TbCrO3 (Pnma)

The starting structure is Materials Project mp-756124.

Method
VASP relaxed the atoms and the lattice in PBE+U, with PBE PAW potentials (O, Cr_pv, Tb_3), a 520 eV cutoff, Gaussian smearing of 0.05 eV, U = 3.7 eV on Cr d and 4×3×4 k-points along the computed cell's own vectors. r2SCAN was run once at that geometry, with no U, from the same starting spins. Its potential for Cr has the 3p shell in the core. The spins are collinear and spin–orbit coupling is left out, so no moment has an orbital part. An atom's moment is the part within a sphere round it, so the atoms' moments needn't add up to the cell's. In a test, such moments on V to Ni lay typically 0.2 to 0.4 μB from measured ordered moments. In a test, a search of spin orders like the one below ended with antiparallel spins for three in four known antiferromagnets, and with parallel ones for seven in eight ferromagnets.

Computing times, on virtual CPUs of a shared Intel Xeon server
Method | k-points | Work | Runs | Total CPU time
PBE+U (VASP) | 4×3×4 | 1 cell of 20 atoms, relaxed | 6 | 62 min
r2SCAN (VASP) | 4×3×4 | 1 cell of 20 atoms, fixed geometry | 1 | 25 min
A total includes any relaxation, mostly from another method's geometry, and further runs for band edges, spin states, other properties or references, whose cells and meshes can differ.

The 4f electrons of Tb are frozen in the core, as in Tb³⁺, so no computed moment includes theirs. By Hund's rules the free ion has 9 μB, from spin and orbit together, and a crystal's field can lower that. The PBE+U formation energy is against the pure elements, each relaxed by the same method but with no U on Cr. It includes the fitted corrections of Wang et al. (2021) that the Materials Project uses: −0.687 eV for each O and −1.999 eV for each Cr. In a test on known compounds, such values lay typically 0.05 eV per atom from measured enthalpies, and over 0.18 in one case of ten. It doesn't show whether the crystal is stable against other compounds.

Structure
The crystal is orthorhombic (Pnma). Its 20-atom cell in extended XYZ format, in Å:
20
Lattice="5.61 0 0 0 7.6669 0 0 0 5.3221" pbc="T T T"
O 5.396 1.917 2.08
O 2.591 1.917 0.581
O 0.213 5.75 3.243
O 3.018 5.75 4.741
O 4.497 0.43 4.288
O 1.692 3.404 3.695
O 1.113 4.263 1.034
O 3.918 7.237 1.627
O 1.113 7.237 1.034
O 3.918 4.263 1.627
O 4.497 3.404 4.288
O 1.692 0.43 3.695
Cr 0 0 2.661
Cr 2.805 3.833 0
Cr 0 3.833 2.661
Cr 2.805 0 0
Tb 3.177 1.917 2.759
Tb 0.372 1.917 5.224
Tb 2.433 5.75 2.563
Tb 5.238 5.75 0.098

Spin moments in μB, without the 4f electrons of Tb, in the same order of atoms:
PBE+U: 0.00 0.00 0.00 0.00 0.00 0.00 0.00 0.00 0.00 0.00 0.00 0.00 2.88 2.88 −2.88 −2.88 0.00 0.00 0.00 0.00
r2SCAN: 0.00 0.00 0.00 0.00 0.00 0.00 0.00 0.00 0.00 0.00 0.00 0.00 2.79 2.79 −2.79 −2.79 0.00 0.00 0.00 0.00

Results
Property | Method and value
Net spin moment of the 20-atom cell, without the 4f electrons of Tb | PBE+U gives 0.00 μB, r2SCAN gives 0.00 μB
Formation energy | PBE+U gives −3.219 eV/atom
Volume | PBE+U gives 11.45 Å³ per atom

In PBE+U the state given has antiparallel spins that cancel, and a gap at the computed k-points. Its spins started with sizes of 4 μB on Cr. The crystal was first relaxed from a start with parallel spins, and two other patterns of signs were then tried at that geometry. The lower lay 12 meV per atom of Cr below the first state, so it was relaxed in its turn and is the one given. The first had parallel spins, with a net moment of 12.00 μB for this cell. An order that wasn't tried may lie lower. The relaxation kept the symmetry of the atoms and their starting spins. Any distortions of under 0.02 Å were then averaged out.

Experiment
The measured lattice constant c is 5.296 Å (Dubey et al., 2024), while PBE+U gives 5.322 Å. The measured lattice constant a is 5.518 Å (Dubey et al., 2024), while PBE+U gives 5.610 Å. The measured lattice constant b is 7.578 Å (Dubey et al., 2024), while PBE+U gives 7.667 Å. The measured ordered moment of Cr is 2.85 μB (quoted by Damay, 2024; it includes the orbital moment). The measured ordered moment of Tb is 8.38 μB (quoted by Damay, 2024; it includes the orbital moment).